Computed properties of Fe2TaNbO8 (Imm2)

Fe2TaNbO8 was modelled from CrTaO4 (I41md) by replacing 50% of the Ta by Nb in an ordered pattern, then replacing Cr by Fe.

Method
PBEsol: plane-wave DFT (VASP), gave the structure
HSE06: hybrid DFT (VASP), at the PBEsol geometry
PBE+U: plane-wave DFT (Quantum ESPRESSO; U = 3.5 eV on Cr 3d and 4.5 eV on Fe 3d with atomic projectors), at the PBEsol geometry

Computing times, on virtual CPUs of a shared server
Method | k-points | One run
PBEsol (VASP) | 5×5×5 | not given
PBE+U (Quantum ESPRESSO) | 5×5×5 | 4.4 min on 4 CPUs
SCAN (VASP) | 5×5×5 | not given
HSE06 (VASP) | 3×3×3 | not given
One run is the wall time to compute the 12-atom cell from scratch, at fixed geometry with those k-points, plus any analysis of its bands, orbitals and charges, which differs between methods.

Bulk Fe2TaNbO8 was computed with parallel spins. At its relaxed geometry under PBEsol, one antiparallel start ends about 220 meV per magnetic atom lower, so the moment, gap and stability given are not the ground state's.

Properties
Method | Band gap (eV) | Formation energy (eV/atom) | Spin moment per atom (μB) | Volume per atom (Å³)
PBEsol | 0.21 | −2.118 | 0.83 | 11.12
HSE06 | 2.96 | n/a | 0.83 | n/a
PBE+U | 1.86 | n/a | 0.83 | n/a

The PBEsol gap is so narrow that the bands may be crossed or inverted. In Quantum ESPRESSO, PBEsol gives a band gap of 0.35 eV.

Stability
At 0 K, the machine-learned potential PET-OMat-S finds a vibration that is very soft or unstable.

Structure
data_Fe2TaNbO8
_symmetry_space_group_name_H-M 'Imm2'
_symmetry_Int_Tables_number 44
_cell_length_a 6.621
_cell_length_b 6.632
_cell_length_c 6.079
_cell_angle_alpha 90
_cell_angle_beta 90
_cell_angle_gamma 90
loop_
_atom_site_label
_atom_site_fract_x
_atom_site_fract_y
_atom_site_fract_z
O1 0.303 0 0.2491
O2 0.2995 0 0.7608
O3 0 0.1978 0.4981
O4 0 0.1999 0.0119
Fe1 0 0 0.74
Fe2 0.5 0 0.4962
Nb1 0 0 0.2342
Ta1 0 0.5 0.4897